Crystal record: Ba3Cr2Si4O14 (C2)

The starting structure is that of Ba3Fe2Ge4O14 (C2), with Fe replaced by Cr, and Ge replaced by Si.

Method
VASP relaxed the atoms and the lattice in PBE+U, with PBE PAW potentials (O, Si, Cr_pv, Ba_sv_GW), a 520 eV cutoff, Gaussian smearing of 0.05 eV, U = 3.7 eV on Cr d and 3×3×4 k-points along the computed cell's own vectors. r2SCAN was run once at that geometry, with no U, from the same starting spins. Its potential for Cr has the 3p shell in the core. The spins are collinear and spin–orbit coupling is left out, so no moment has an orbital part. An atom's moment is the part within a sphere round it, so the atoms' moments needn't add up to the cell's. In a test, such moments on V to Ni lay typically 0.2 to 0.4 μB from measured ordered moments. In a test, a search of spin orders like the one below ended with antiparallel spins for three in four known antiferromagnets, and with parallel ones for seven in eight ferromagnets.

Computing times, on virtual CPUs of a shared server
Method | k-points | Work | Runs | Total CPU time
PBE+U (VASP) | 3×3×4 | 1 cell of 23 atoms, relaxed | 3 | 74 min
r2SCAN (VASP) | 3×3×4 | 1 cell of 23 atoms, fixed geometry | 1 | 62 min
A total includes any relaxation, mostly from another method's geometry, and further runs for band edges, spin states, other properties or references, whose cells and meshes can differ.

The PBE+U formation energy is against the pure elements, each relaxed by the same method but with no U on Cr. It includes the fitted corrections of Wang et al. (2021) that the Materials Project uses: −0.687 eV for each O and −1.999 eV for each Cr. In a test on known compounds, such values lay typically 0.05 eV per atom from measured enthalpies, and over 0.18 in one case of ten. It doesn't show whether the crystal is stable against other compounds.

Structure
The crystal is monoclinic, C2 (No. 5), with a = 14.774 Å, b = 7.982 Å, c = 5.340 Å, β = 91.5°. These and the sites are of the conventional cell, and the computed one has 23 atoms.

Element | Site | Position | Spin moment in PBE+U (μB) | Spin moment in r2SCAN (μB)
O | 4c | 0.0716, 0.8281, 0.2075 | 0.00 | 0.01
O | 4c | 0.0627, 0.1780, 0.1874 | −0.01 | 0.03
O | 4c | 0.0860, 0.0102, 0.6664 | −0.02 | −0.02
O | 4c | 0.1739, 0.4975, 0.2039 | 0.00 | 0.00
O | 4c | 0.3470, 0.1979, 0.3862 | 0.00 | 0.00
O | 4c | 0.0925, 0.3824, 0.6296 | −0.01 | 0.00
O | 4c | 0.2701, 0.4504, 0.6313 | 0.00 | 0.00
Si | 4c | 0.3722, 0.3781, 0.5391 | 0.00 | 0.00
Si | 4c | 0.3319, 0.0018, 0.4973 | 0.00 | 0.00
Cr | 2a | 0, 0.0024, 0 | 2.95 | 2.89
Cr | 2b | 0, 0.1985, 1/2 | 2.91 | 2.85
Ba | 2a | 0, 0.5311, 0 | 0.00 | 0.00
Ba | 4c | 0.2913, 0.7096, 0.0177 | 0.00 | 0.00

Results
Net spin moment of the 23-atom cell: PBE+U gives 6.00 μB, r2SCAN gives 5.99 μB
Formation energy: PBE+U gives −3.135 eV/atom
Volume: PBE+U gives 13.69 Å³ per atom

In PBE+U the state given has parallel spins, and a gap at the computed k-points. Its spins started with sizes of 4 μB on Cr. The crystal was first relaxed from a start with parallel spins, and one other pattern of signs was then tried at that geometry. The first state is the one given. The other had antiparallel spins that cancel, and lay 16 meV per atom of Cr above it. An order that wasn't tried may lie lower. The relaxation kept the symmetry of the atoms and their starting spins. Any distortions of under 0.02 Å were then averaged out.